Relaxed structures: Sr2V2O7

In Sr2V2O7, every V atom was replaced by Sb or Bi. Each began in the structure of Sr2V2O7, and the atoms and the lattice relaxed within its symmetry.

Sr2V2O7 (C2/m), relaxed in HSE06 (VASP):
{"group": "C2/m", "cell": {"a": 7.594, "b": 9.782, "c": 5.019, "beta": 101.59}, "sites": [["O", "2c", 0, 0, 0.5], ["O", "4i", 0.1297, 0.5, 0.296], ["O", "8j", 0.2375, 0.1412, 0.2312], ["Sr", "4g", 0, 0.3037, 0], ["V", "4i", 0.2165, 0, 0.4137]]}

Sr2V2O7 (C2/m), relaxed in PBEsol (VASP):
{"group": "C2/m", "cell": {"a": 7.559, "b": 9.699, "c": 4.995, "beta": 101.4}, "sites": [["O", "2c", 0, 0, 0.5], ["O", "4i", 0.1262, 0.5, 0.2905], ["O", "8j", 0.2405, 0.1437, 0.2309], ["Sr", "4g", 0, 0.302, 0], ["V", "4i", 0.2189, 0, 0.4154]]}

Sr2V2O7 (C2/m), relaxed in r2SCAN (VASP):
{"group": "C2/m", "cell": {"a": 7.614, "b": 9.729, "c": 5.006, "beta": 101.22}, "sites": [["O", "2c", 0, 0, 0.5], ["O", "4i", 0.1281, 0.5, 0.2899], ["O", "8j", 0.2409, 0.1432, 0.2331], ["Sr", "4g", 0, 0.3011, 0], ["V", "4i", 0.2187, 0, 0.417]]}

Sr2Sb2O7 (C2/m), relaxed in PBEsol (VASP):
{"group": "C2/m", "cell": {"a": 6.815, "b": 10.601, "c": 5.592, "beta": 102.13}, "sites": [["O", "2c", 0, 0, 0.5], ["O", "4i", 0.0655, 0.5, 0.2951], ["O", "8j", 0.2237, 0.1531, 0.2126], ["Sb", "4i", 0.2473, 0.5, 0.6127], ["Sr", "4g", 0, 0.3095, 0]]}

Sr2Sb2O7 (C2/m), relaxed in r2SCAN (VASP):
{"group": "C2/m", "cell": {"a": 6.832, "b": 10.622, "c": 5.593, "beta": 102.28}, "sites": [["O", "2c", 0, 0, 0.5], ["O", "4i", 0.0676, 0.5, 0.2971], ["O", "8j", 0.2235, 0.1516, 0.2149], ["Sb", "4i", 0.249, 0.5, 0.6109], ["Sr", "4g", 0, 0.31, 0]]}

Sr2Bi2O7 (C2/m), relaxed in PBEsol (VASP):
{"group": "C2/m", "cell": {"a": 7.211, "b": 10.62, "c": 5.677, "beta": 101.7}, "sites": [["Bi", "4i", 0.2453, 0.5, 0.6122], ["O", "2c", 0, 0, 0.5], ["O", "4i", 0.0624, 0.5, 0.2838], ["O", "8j", 0.2314, 0.1611, 0.2052], ["Sr", "4g", 0, 0.3072, 0]]}

Sr2Bi2O7 (C2/m), held on the lattice of Sr2V2O7, relaxed in HSE06 (VASP):
{"group": "C2/m", "cell": {"a": 7.594, "b": 9.783, "c": 5.019, "beta": 101.6}, "sites": [["Bi", "4i", 0.2481, 0.5, 0.5875], ["O", "2c", 0, 0, 0.5], ["O", "4i", 0.0677, 0.5, 0.2526], ["O", "8j", 0.2472, 0.3251, 0.7661], ["Sr", "4g", 0, 0.2898, 0]]}

Sr2Bi2O7 (C2/m), held on the lattice of Sr2V2O7, relaxed in PBEsol (VASP):
{"group": "C2/m", "cell": {"a": 7.559, "b": 9.699, "c": 4.995, "beta": 101.4}, "sites": [["Bi", "4i", 0.2422, 0.5, 0.5867], ["O", "2c", 0, 0, 0.5], ["O", "4i", 0.0587, 0.5, 0.2455], ["O", "8j", 0.2418, 0.3189, 0.7586], ["Sr", "4g", 0, 0.2847, 0]]}

Sr2Bi2O7 (C2/m), held on the lattice of Sr2V2O7, relaxed in r2SCAN (VASP):
{"group": "C2/m", "cell": {"a": 7.615, "b": 9.732, "c": 5.006, "beta": 101.24}, "sites": [["Bi", "4i", 0.2442, 0.5, 0.5848], ["O", "2c", 0, 0, 0.5], ["O", "4i", 0.0636, 0.5, 0.2467], ["O", "8j", 0.2426, 0.3209, 0.7595], ["Sr", "4g", 0, 0.2848, 0]]}
